Monoclinic NaBiS2 from first principles

NaBiS2 was derived from NaSbS2 (Pm) by replacing Sb by Bi.

How was it computed?
The geometry is from PBEsol (VASP, 450 eV cutoff) under symmetry constraints. Single-point runs followed with the hybrid HSE06 (VASP).

Computing times, on virtual CPUs of a shared Intel Xeon server
Method | k-points | One run
PBEsol (VASP) | 7×7×5 | 39 s on 1 CPU
r2SCAN+rVV10 (VASP) | 7×7×5 | 3 min on 1 CPU
B1WC (VASP) | 4×4×3 | 3 min on 2 CPUs
HSE06 (VASP) | 4×4×3 | 2.9 min on 2 CPUs
One run is the wall time to compute the 4-atom cell from scratch, at fixed geometry with those k-points, plus any analysis of its bands, orbitals and charges, which differs between methods.

The relaxed crystal lies within 0.1 Å of the higher symmetry P4mm. In a test of crystals so near a higher symmetry, about one in twenty had stopped over 1 meV per atom short of its minimum. Spin-orbit coupling is left out of the properties listed below, though the crystal holds Bi. The formation energy's elemental references include the S8 molecule. For the thermal conductivity, force constants were fitted to randomly displaced supercells, with k-meshes of their own, for the phonons' Boltzmann equation with three-phonon, four-phonon and isotope scattering. The crystal is perfect, ordered and at its 0 K volume, and conduction and scattering by electrons are left out. With PBEsol, half of about 90 measured crystals came within a fifth and nine in ten within a factor of 1.7, not counting the softest and most anharmonic, for which no value is given. Heat that tunnels between modes is added, by Wigner's formula. Where vibrations are sensitive to thermal motion, as here, PBEsol has typically come out a sixth too low. A learned potential lacks long-range dipole forces, and is typically 10 to 25% from DFT.

Where are the atoms?
The crystal is monoclinic (Pm). Its primitive cell in fractional coordinates:
a, b, c = 4.024, 4.024, 5.767 Å; α, β, γ = 90°, 90.09°, 90°
Na 0.9987 0 0.0032
S 0.9971 0 0.5105
S 0.4987 0.5 0.0288
Bi 0.5018 0.5 0.4601

What does the calculation predict?
Method | Band gap (eV) | Formation energy (eV/atom) | Volume per atom (Å³) | Mean lattice thermal conductivity at 300 K (W/(m K))
PBEsol | 0.19 | −0.703 | 23.35 | 2.29
HSE06 | 0.67 | n/a | n/a | n/a

The PBEsol gap is so narrow that the bands may be crossed or inverted. AK13 in the program VASP disagrees on the band gap, giving 0.99 eV. The machine-learned potential PET-OMat-S disagrees on the volume per atom, giving 25.24 Å³.

What has been measured?
A sample of this composition has been made, with a cell that fits Fm-3m (quoted by Suzuki et al., 2020).

What is known of its stability?
At 0 K, PBEsol finds no imaginary vibration at the zone centre.